Relaxed structures: BaCuZn2

In BaCuZn2, every Cu atom was replaced by Pd, Ag or Au. Each began in the structure of BaCuZn2, and the atoms and the lattice relaxed within its symmetry.

BaCuZn2 (R-3m), relaxed in PBEsol (our DFT code):
{"group": "R-3m", "cell": {"a": 4.276, "c": 17.136}, "sites": [["Ba", "3a", 0, 0, 0], ["Cu", "3b", 0, 0, 0.5], ["Zn", "6c", 0, 0, 0.1904]]}

BaCuZn2 (R-3m), relaxed in LDA (GPAW):
{"group": "R-3m", "cell": {"a": 4.205, "c": 17.012}, "sites": [["Ba", "3a", 0, 0, 0], ["Cu", "3b", 0, 0, 0.5], ["Zn", "6c", 0, 0, 0.1903]]}

BaCuZn2 (R-3m), relaxed in HSE06 (our DFT code):
{"group": "R-3m", "cell": {"a": 4.415, "c": 17.453}, "sites": [["Ba", "3a", 0, 0, 0], ["Cu", "3b", 0, 0, 0.5], ["Zn", "6c", 0, 0, 0.1888]]}

BaCuZn2 (R-3m), relaxed in HISS+SOC (our DFT code):
{"group": "R-3m", "cell": {"a": 4.407, "c": 17.456}, "sites": [["Ba", "3a", 0, 0, 0], ["Cu", "3b", 0, 0, 0.5], ["Zn", "6c", 0, 0, 0.1876]]}

BaPdZn2 (R-3m), relaxed in PBEsol (our DFT code):
{"group": "R-3m", "cell": {"a": 4.386, "c": 16.76}, "sites": [["Ba", "3a", 0, 0, 0], ["Pd", "3b", 0, 0, 0.5], ["Zn", "6c", 0, 0, 0.194]]}

BaPdZn2 (R-3m), relaxed in LDA (GPAW):
{"group": "R-3m", "cell": {"a": 4.32, "c": 16.644}, "sites": [["Ba", "3a", 0, 0, 0], ["Pd", "3b", 0, 0, 0.5], ["Zn", "6c", 0, 0, 0.194]]}

BaPdZn2 (R-3m), relaxed in HSE06 (our DFT code):
{"group": "R-3m", "cell": {"a": 4.477, "c": 17.165}, "sites": [["Ba", "3a", 0, 0, 0], ["Pd", "3b", 0, 0, 0.5], ["Zn", "6c", 0, 0, 0.1926]]}

BaPdZn2 (R-3m), relaxed in HISS+SOC (our DFT code):
{"group": "R-3m", "cell": {"a": 4.475, "c": 17.123}, "sites": [["Ba", "3a", 0, 0, 0], ["Pd", "3b", 0, 0, 0.5], ["Zn", "6c", 0, 0, 0.1915]]}

BaAgZn2 (R-3m), relaxed in LDA (GPAW):
{"group": "R-3m", "cell": {"a": 4.414, "c": 16.774}, "sites": [["Ag", "3b", 0, 0, 0.5], ["Ba", "3a", 0, 0, 0], ["Zn", "6c", 0, 0, 0.1934]]}

BaAgZn2 (R-3m), relaxed in HISS+SOC (our DFT code):
{"group": "R-3m", "cell": {"a": 4.606, "c": 17.336}, "sites": [["Ag", "3b", 0, 0, 0.5], ["Ba", "3a", 0, 0, 0], ["Zn", "6c", 0, 0, 0.1905]]}

BaAuZn2 (R-3m), relaxed in PBEsol (our DFT code):
{"group": "R-3m", "cell": {"a": 4.457, "c": 16.854}, "sites": [["Au", "3b", 0, 0, 0.5], ["Ba", "3a", 0, 0, 0], ["Zn", "6c", 0, 0, 0.195]]}

BaAuZn2 (R-3m), relaxed in LDA (GPAW):
{"group": "R-3m", "cell": {"a": 4.396, "c": 16.742}, "sites": [["Au", "3b", 0, 0, 0.5], ["Ba", "3a", 0, 0, 0], ["Zn", "6c", 0, 0, 0.1954]]}

BaAuZn2 (R-3m), relaxed in HSE06 (our DFT code):
{"group": "R-3m", "cell": {"a": 4.522, "c": 17.492}, "sites": [["Au", "3b", 0, 0, 0.5], ["Ba", "3a", 0, 0, 0], ["Zn", "6c", 0, 0, 0.1928]]}

BaAuZn2 (R-3m), relaxed in HISS+SOC (our DFT code):
{"group": "R-3m", "cell": {"a": 4.496, "c": 17.507}, "sites": [["Au", "3b", 0, 0, 0.5], ["Ba", "3a", 0, 0, 0], ["Zn", "6c", 0, 0, 0.1915]]}

BaPdZn2 (R-3m), held on the lattice of BaCuZn2, relaxed in r2SCAN (our DFT code):
{"group": "R-3m", "cell": {"a": 4.309, "c": 17.493}, "sites": [["Ba", "3a", 0, 0, 0], ["Pd", "3b", 0, 0, 0.5], ["Zn", "6c", 0, 0, 0.1953]]}

BaPdZn2 (R-3m), held on the lattice of BaCuZn2, relaxed in PBEsol (our DFT code):
{"group": "R-3m", "cell": {"a": 4.276, "c": 17.136}, "sites": [["Ba", "3a", 0, 0, 0], ["Pd", "3b", 0, 0, 0.5], ["Zn", "6c", 0, 0, 0.1966]]}

BaPdZn2 (R-3m), held on the lattice of BaCuZn2, relaxed in LDA (GPAW):
{"group": "R-3m", "cell": {"a": 4.205, "c": 17.013}, "sites": [["Ba", "3a", 0, 0, 0], ["Pd", "3b", 0, 0, 0.5], ["Zn", "6c", 0, 0, 0.1971]]}

BaPdZn2 (R-3m), held on the lattice of BaCuZn2, relaxed in HSE06 (our DFT code):
{"group": "R-3m", "cell": {"a": 4.414, "c": 17.453}, "sites": [["Ba", "3a", 0, 0, 0], ["Pd", "3b", 0, 0, 0.5], ["Zn", "6c", 0, 0, 0.1936]]}

BaPdZn2 (R-3m), held on the lattice of BaCuZn2, relaxed in HISS+SOC (our DFT code):
{"group": "R-3m", "cell": {"a": 4.406, "c": 17.459}, "sites": [["Ba", "3a", 0, 0, 0], ["Pd", "3b", 0, 0, 0.5], ["Zn", "6c", 0, 0, 0.1924]]}
